Relaxed structures: CdSbP

A uniaxial stress strained CdSbP along [100]. Positive strain is tensile. Indices refer to the conventional cell of the ordered crystal (C2). The atoms and the rest of the lattice relaxed, so that the only stress is the imposed one.

CdSbP (C2), relaxed in B3LYP (our DFT code):
{"group": "C2", "cell": {"a": 4.889, "b": 11.881, "c": 6.391, "beta": 110.87}, "sites": [["Cd", "2a", 0, 0.0007, 0], ["Cd", "2b", 0, 0.295, 0.5], ["P", "4c", 0.1866, 0.3575, 0.1629], ["Sb", "4c", 0.0385, 0.6704, 0.791]]}

CdSbP (C2), relaxed in LDA (CP2K):
{"group": "C2", "cell": {"a": 4.692, "b": 11.352, "c": 6.153, "beta": 111.88}, "sites": [["Cd", "2a", 0, 0.0006, 0], ["Cd", "2b", 0, 0.3071, 0.5], ["P", "4c", 0.1953, 0.3581, 0.1688], ["Sb", "4c", 0.0231, 0.6638, 0.7797]]}

CdSbP (C2), +0.5% uniaxial strain along [100], relaxed in HSE06 (our DFT code):
{"group": "C2", "cell": {"a": 4.795, "b": 11.565, "c": 6.262, "beta": 111.24}, "sites": [["Cd", "2a", 0, 0.9996, 0], ["Cd", "2b", 0, 0.2972, 0.5], ["P", "4c", 0.1885, 0.3588, 0.1659], ["Sb", "4c", 0.0351, 0.6685, 0.7876]]}

CdSbP (C2), +0.5% uniaxial strain along [100], relaxed in PBEsol (our DFT code):
{"group": "C2", "cell": {"a": 4.732, "b": 11.392, "c": 6.187, "beta": 111.65}, "sites": [["Cd", "2a", 0, 0.9994, 0], ["Cd", "2b", 0, 0.3051, 0.5], ["P", "4c", 0.1931, 0.359, 0.1688], ["Sb", "4c", 0.0262, 0.6645, 0.7803]]}

CdSbP (C2), +0.5% uniaxial strain along [100], relaxed in r2SCAN (our DFT code):
{"group": "C2", "cell": {"a": 4.795, "b": 11.577, "c": 6.266, "beta": 111.52}, "sites": [["Cd", "2a", 0, 0.9997, 0], ["Cd", "2b", 0, 0.3003, 0.5], ["P", "4c", 0.1904, 0.3585, 0.1665], ["Sb", "4c", 0.0321, 0.6673, 0.7856]]}

CdSbP (C2), +0.5% uniaxial strain along [100], relaxed in B3LYP (our DFT code):
{"group": "C2", "cell": {"a": 4.915, "b": 11.86, "c": 6.387, "beta": 110.98}, "sites": [["Cd", "2a", 0, 0.0007, 0], ["Cd", "2b", 0, 0.2947, 0.5], ["P", "4c", 0.1864, 0.3576, 0.163], ["Sb", "4c", 0.0387, 0.6704, 0.791]]}

CdSbP (C2), +0.5% uniaxial strain along [100], relaxed in LDA (CP2K):
{"group": "C2", "cell": {"a": 4.715, "b": 11.328, "c": 6.15, "beta": 111.98}, "sites": [["Cd", "2a", 0, 0.0005, 0], ["Cd", "2b", 0, 0.3066, 0.5], ["P", "4c", 0.195, 0.3584, 0.1689], ["Sb", "4c", 0.0236, 0.6639, 0.7797]]}

CdSbP (C2), +1% uniaxial strain along [100], relaxed in HSE06 (our DFT code):
{"group": "C2", "cell": {"a": 4.819, "b": 11.543, "c": 6.259, "beta": 111.35}, "sites": [["Cd", "2a", 0, 0.9995, 0], ["Cd", "2b", 0, 0.2969, 0.5], ["P", "4c", 0.1883, 0.359, 0.166], ["Sb", "4c", 0.0354, 0.6686, 0.7877]]}

CdSbP (C2), +1% uniaxial strain along [100], relaxed in PBEsol (our DFT code):
{"group": "C2", "cell": {"a": 4.755, "b": 11.367, "c": 6.184, "beta": 111.75}, "sites": [["Cd", "2a", 0, 0.9993, 0], ["Cd", "2b", 0, 0.3046, 0.5], ["P", "4c", 0.1928, 0.3592, 0.1689], ["Sb", "4c", 0.0266, 0.6646, 0.7804]]}

CdSbP (C2), +1% uniaxial strain along [100], relaxed in r2SCAN (our DFT code):
{"group": "C2", "cell": {"a": 4.818, "b": 11.555, "c": 6.263, "beta": 111.62}, "sites": [["Cd", "2a", 0, 0.9997, 0], ["Cd", "2b", 0, 0.2999, 0.5], ["P", "4c", 0.1902, 0.3586, 0.1666], ["Sb", "4c", 0.0324, 0.6673, 0.7856]]}

CdSbP (C2), +1% uniaxial strain along [100], relaxed in B3LYP (our DFT code):
{"group": "C2", "cell": {"a": 4.939, "b": 11.84, "c": 6.384, "beta": 111.09}, "sites": [["Cd", "2a", 0, 0.0007, 0], ["Cd", "2b", 0, 0.2945, 0.5], ["P", "4c", 0.1862, 0.3577, 0.163], ["Sb", "4c", 0.0389, 0.6704, 0.791]]}

CdSbP (C2), +1% uniaxial strain along [100], relaxed in LDA (CP2K):
{"group": "C2", "cell": {"a": 4.739, "b": 11.304, "c": 6.147, "beta": 112.08}, "sites": [["Cd", "2a", 0, 0.0004, 0], ["Cd", "2b", 0, 0.3061, 0.5], ["P", "4c", 0.1947, 0.3586, 0.1691], ["Sb", "4c", 0.0241, 0.6639, 0.7798]]}

CdSbP (C2), +1.5% uniaxial strain along [100], relaxed in HSE06 (our DFT code):
{"group": "C2", "cell": {"a": 4.843, "b": 11.521, "c": 6.256, "beta": 111.46}, "sites": [["Cd", "2a", 0, 0.9995, 0], ["Cd", "2b", 0, 0.2965, 0.5], ["P", "4c", 0.1881, 0.3592, 0.1661], ["Sb", "4c", 0.0356, 0.6686, 0.7877]]}

CdSbP (C2), +1.5% uniaxial strain along [100], relaxed in PBEsol (our DFT code):
{"group": "C2", "cell": {"a": 4.779, "b": 11.342, "c": 6.18, "beta": 111.85}, "sites": [["Cd", "2a", 0, 0.9992, 0], ["Cd", "2b", 0, 0.3042, 0.5], ["P", "4c", 0.1925, 0.3595, 0.1691], ["Sb", "4c", 0.027, 0.6646, 0.7804]]}

CdSbP (C2), +1.5% uniaxial strain along [100], relaxed in r2SCAN (our DFT code):
{"group": "C2", "cell": {"a": 4.842, "b": 11.533, "c": 6.259, "beta": 111.73}, "sites": [["Cd", "2a", 0, 0.9996, 0], ["Cd", "2b", 0, 0.2995, 0.5], ["P", "4c", 0.19, 0.3588, 0.1667], ["Sb", "4c", 0.0327, 0.6674, 0.7856]]}

CdSbP (C2), +1.5% uniaxial strain along [100], relaxed in B3LYP (our DFT code):
{"group": "C2", "cell": {"a": 4.964, "b": 11.821, "c": 6.381, "beta": 111.2}, "sites": [["Cd", "2a", 0, 0.0007, 0], ["Cd", "2b", 0, 0.2943, 0.5], ["P", "4c", 0.1861, 0.3578, 0.1631], ["Sb", "4c", 0.0391, 0.6704, 0.791]]}

CdSbP (C2), +1.5% uniaxial strain along [100], relaxed in LDA (CP2K):
{"group": "C2", "cell": {"a": 4.762, "b": 11.281, "c": 6.142, "beta": 112.2}, "sites": [["Cd", "2a", 0, 0.0002, 0], ["Cd", "2b", 0, 0.3056, 0.5], ["P", "4c", 0.1944, 0.3589, 0.1692], ["Sb", "4c", 0.0247, 0.6639, 0.7798]]}

CdSbP (C2), +1.5% uniaxial strain along [100], other dimensions held, relaxed in HSE06 (our DFT code):
{"group": "C2", "cell": {"a": 4.843, "b": 11.584, "c": 6.279, "beta": 111.42}, "sites": [["Cd", "2a", 0, 0.9994, 0], ["Cd", "2b", 0, 0.2958, 0.5], ["P", "4c", 0.1879, 0.359, 0.1656], ["Sb", "4c", 0.0364, 0.6692, 0.7886]]}

CdSbP (C2), +1.5% uniaxial strain along [100], other dimensions held, relaxed in PBEsol (our DFT code):
{"group": "C2", "cell": {"a": 4.779, "b": 11.417, "c": 6.203, "beta": 111.84}, "sites": [["Cd", "2a", 0, 0.9991, 0], ["Cd", "2b", 0, 0.303, 0.5], ["P", "4c", 0.1922, 0.3594, 0.1687], ["Sb", "4c", 0.0284, 0.6653, 0.7816]]}

CdSbP (C2), +1.5% uniaxial strain along [100], other dimensions held, relaxed in r2SCAN (our DFT code):
{"group": "C2", "cell": {"a": 4.842, "b": 11.599, "c": 6.282, "beta": 111.7}, "sites": [["Cd", "2a", 0, 0.9995, 0], ["Cd", "2b", 0, 0.2986, 0.5], ["P", "4c", 0.1897, 0.3587, 0.1663], ["Sb", "4c", 0.0337, 0.668, 0.7866]]}

CdSbP (C2), +1.5% uniaxial strain along [100], other dimensions held, relaxed in B3LYP (our DFT code):
{"group": "C2", "cell": {"a": 4.963, "b": 11.88, "c": 6.404, "beta": 111.18}, "sites": [["Cd", "2a", 0, 0.0006, 0], ["Cd", "2b", 0, 0.2936, 0.5], ["P", "4c", 0.186, 0.3577, 0.1627], ["Sb", "4c", 0.0397, 0.671, 0.7919]]}

CdSbP (C2), +1.5% uniaxial strain along [100], other dimensions held, relaxed in LDA (CP2K):
{"group": "C2", "cell": {"a": 4.762, "b": 11.351, "c": 6.166, "beta": 112.17}, "sites": [["Cd", "2a", 0, 0.0001, 0], ["Cd", "2b", 0, 0.3045, 0.5], ["P", "4c", 0.1941, 0.3588, 0.1689], ["Sb", "4c", 0.0259, 0.6646, 0.781]]}
